Relaxed structures: Mg2Si

In Mg2Si, one Mg atom in 32 was replaced by Ag or Sb. All runs used one cell of 48 atoms, in which the atoms and the lattice relaxed.

Mg2Si (Fm-3m), relaxed in r2SCAN+D4:
{"group": "Fm-3m", "cell": {"a": 6.317}, "sites": [["Mg", "8c", 0.25, 0.25, 0.25], ["Si", "4a", 0, 0, 0]]}

Ag substituting for Mg in Mg2Si (Fm-3m), 1 in 32, relaxed in PBEsol:
{"group": "I-43m", "cell": {"a": 12.628}, "sites": [["Ag", "2a", 0, 0, 0], ["Mg", "6b", 0, 0, 0.5], ["Mg", "8c", 0.2492, 0.2492, 0.2492], ["Mg", "12d", 0, 0.25, 0.5], ["Mg", "12e", 0, 0, 0.2432], ["Mg", "24g", 0.0019, 0.25, 0.75], ["Si", "8c", 0.1256, 0.1256, 0.8744], ["Si", "24g", 0.1241, 0.1241, 0.374]]}

Ag substituting for Mg in Mg2Si (Fm-3m), 1 in 32, relaxed in r2SCAN+D4:
{"group": "I-43m", "cell": {"a": 12.617}, "sites": [["Ag", "2a", 0, 0, 0], ["Mg", "6b", 0, 0, 0.5], ["Mg", "8c", 0.2489, 0.2489, 0.2489], ["Mg", "12d", 0, 0.25, 0.5], ["Mg", "12e", 0, 0, 0.2432], ["Mg", "24g", 0.0019, 0.25, 0.75], ["Si", "8c", 0.1263, 0.1263, 0.8737], ["Si", "24g", 0.1241, 0.1241, 0.374]]}

Sb substituting for Mg in Mg2Si (Fm-3m), 1 in 32, relaxed in PBEsol:
{"group": "I-43m", "cell": {"a": 12.676}, "sites": [["Mg", "6b", 0, 0, 0.5], ["Mg", "8c", 0.2468, 0.2468, 0.2468], ["Mg", "12d", 0, 0.25, 0.5], ["Mg", "12e", 0, 0, 0.2539], ["Mg", "24g", 0.0002, 0.2506, 0.2506], ["Sb", "2a", 0, 0, 0], ["Si", "8c", 0.1266, 0.1266, 0.8734], ["Si", "24g", 0.1246, 0.3749, 0.6251]]}

Sb substituting for Mg in Mg2Si (Fm-3m), 1 in 32, relaxed in r2SCAN+D4:
{"group": "I-43m", "cell": {"a": 12.664}, "sites": [["Mg", "6b", 0, 0, 0.5], ["Mg", "8c", 0.2464, 0.2464, 0.2464], ["Mg", "12d", 0, 0.25, 0.5], ["Mg", "12e", 0, 0, 0.2537], ["Mg", "24g", 0.0001, 0.2507, 0.7493], ["Sb", "2a", 0, 0, 0], ["Si", "8c", 0.1272, 0.1272, 0.8728], ["Si", "24g", 0.1248, 0.375, 0.625]]}
